Relaxed structures: WMo3S8

The amount of Br in WMo3S8 was varied, by putting it in place of one S atom (site 1 of 4) in cells of 36 and 12 atoms. In each cell the atoms and the lattice relaxed.

Br substituting for S (site 1 of 4) in WMo3S8 (P-6m2), 4.17% Br, relaxed in PBE+D3(BJ) (GPAW):
{"group": "P31m", "cell": {"a": 5.458, "c": 24.308}, "sites": [["Br", "1a", 0, 0, 0.9278], ["Mo", "1a", 0, 0, 0.2509], ["Mo", "1a", 0, 0, 0.7483], ["Mo", "2b", "1/3", "2/3", 0.2508], ["Mo", "2b", "1/3", "2/3", 0.7482], ["Mo", "3c", 0, 0.3474, 0.0029], ["S", "1a", 0, 0, 0.0645], ["S", "1a", 0, 0, 0.4347], ["S", "1a", 0, 0, 0.5644], ["S", "2b", "1/3", "2/3", 0.0687], ["S", "2b", "1/3", "2/3", 0.4347], ["S", "2b", "1/3", "2/3", 0.5644], ["S", "2b", "1/3", "2/3", 0.9369], ["S", "3c", 0, 0.333, 0.1864], ["S", "3c", 0, 0.3334, 0.6838], ["S", "3c", 0, 0.3336, 0.3152], ["S", "3c", 0, 0.3344, 0.8127], ["W", "3c", 0, 0.3334, 0.4995]]}

Br substituting for S (site 1 of 4) in WMo3S8 (P-6m2), 12.5% Br, relaxed in PBE+D3(BJ) (GPAW):
12
Lattice="1.5779 -2.733 0 1.5779 2.733 0 0 0 24.7409" pbc="T T T"
Mo 0 0 0.257
S 1.578 0.911 1.79
S 0 0 4.725
Mo 1.578 0.911 6.289
S 0 0 7.853
S 1.578 0.911 10.758
W 0 0 12.334
S 1.578 0.911 13.908
S 0 0 16.812
Mo 1.578 0.911 18.377
S 0 0 19.942
Br 1.578 0.911 23.031
